Crystal record: AcHO2 (P21/m)

The starting structure is a calculated one from the Alexandria database (agm005698530).

Structure relaxed by HSE06 in our DFT code. Also run on that structure: TPSS (VASP). Relaxed separately: r2SCAN (our DFT code) and the machine-learned potential MACE-MPA-0.

Computing times, on virtual CPUs of a shared AMD EPYC server
Method | k-points | One run
HSE06 (our DFT code) | 6×7×4 | 79 s on 4 CPUs
HSE06 (VASP) | 4×4×3 | not given
r2SCAN (our DFT code) | 6×7×4 | 64 s on 1 CPU
TPSS (VASP) | 6×7×4 | not given
HSEsol (VASP) | 4×4×3 | not given
MACE-MPA-0 | n/a | under 1 s on 1 CPU
One run is the wall time to compute the 8-atom cell from scratch, at fixed geometry with those k-points, plus any analysis of its bands, orbitals and charges, which differs between methods. Semilocal runs correct the energies, forces and stresses of HSE06 (VASP) and HSEsol (VASP) for a coarse k-mesh, and a single run's time leaves them out.

Spin-orbit coupling is left out of the properties listed below, though the crystal holds Ac.

Property | Method and value
Band gap (eV) | HSE06 gives 4.71, r2SCAN gives 3.73, TPSS gives 3.51
Formation energy (eV/atom) | HSE06 gives −2.629, r2SCAN gives −2.742, MACE-MPA-0 gives −2.697
Volume per atom (Å³) | HSE06 gives 14.93, r2SCAN gives 14.96, MACE-MPA-0 gives 15.24
Bulk modulus (GPa) | MACE-MPA-0 gives 78
Harmonic-mean electron mass (m_e) | r2SCAN gives 0.401, TPSS gives 0.393
Shear modulus (GPa) | MACE-MPA-0 gives 33
Debye temperature from elasticity (K) | MACE-MPA-0 gives 288

In HSE06 the gap is indirect; the conduction edge is mainly O s and Ac s.

At 0 K, PBEsol in our DFT code finds it unstable, with imaginary vibration at the zone centre (down to 257i cm⁻¹), though BEEF-vdW in the program VASP finds no imaginary vibration at the zone centre.

data_AcHO2
_symmetry_space_group_name_H-M 'P21/m'
_symmetry_Int_Tables_number 11
_cell_length_a 4.561
_cell_length_b 4.098
_cell_length_c 6.673
_cell_angle_alpha 90
_cell_angle_beta 106.77
_cell_angle_gamma 90
loop_
_atom_site_label
_atom_site_fract_x
_atom_site_fract_y
_atom_site_fract_z
H1 0.4681 0.25 0.0651
O1 0.2578 0.25 0.5331
O2 0.2558 0.25 0.06
Ac1 0.1713 0.75 0.3064

Ac has 7 O at 2.49 to 2.72 Å.